Computed properties of AuCuO (Cmme)

This crystal was built from AgCuO (Cmme; itself made from Cu2O by substitution) by replacing Ag by Au.

VASP relaxed the cell in PBEsol, with PBE PAW potentials (O, Cu, Au), a 520 eV cutoff, Gaussian smearing of 0.1 eV. That geometry also served for PBE+U (GPAW; U = 5.0 eV on Cu 3d).

Computing times, on virtual CPUs of a shared server
Method | k-points | One run
PBEsol (VASP) | 8×8×10 | not given
PBE+U (GPAW) | 8×8×10 | 4.1 min on 4 CPUs
revTPSS (VASP) | 8×8×10 | not given
One run is the wall time to compute the 6-atom cell from scratch, at fixed geometry with those k-points, plus any analysis of its bands, orbitals and charges, which differs between methods.

In PBE+U, the conduction edge lies off the points of symmetry and was only roughly located, which at times puts the electron mass 10% or more off.

Property | PBEsol | PBE+U
Band gap (eV) | 0.18 | 0.41
Formation energy (eV/atom) | −0.163 | n/a
Volume per atom (Å³) | 14.81 | n/a
Harmonic-mean electron mass (m_e) | n/a | 0.551
Harmonic-mean hole mass (m_e) | n/a | 0.20

The PBEsol gap is so narrow that the bands may be crossed or inverted. The machine-learned potential MACE-MPA-0 has no result, as it relaxes the crystal to another structure.

The crystal is orthorhombic, Cmme (No. 67), with a = 6.126 Å, b = 6.808 Å, c = 4.260 Å. Its sites are O 4g (0, 3/4, 0.237); Cu 4e (1/4, 1/4, 0); Au 4d (0, 0, 1/2).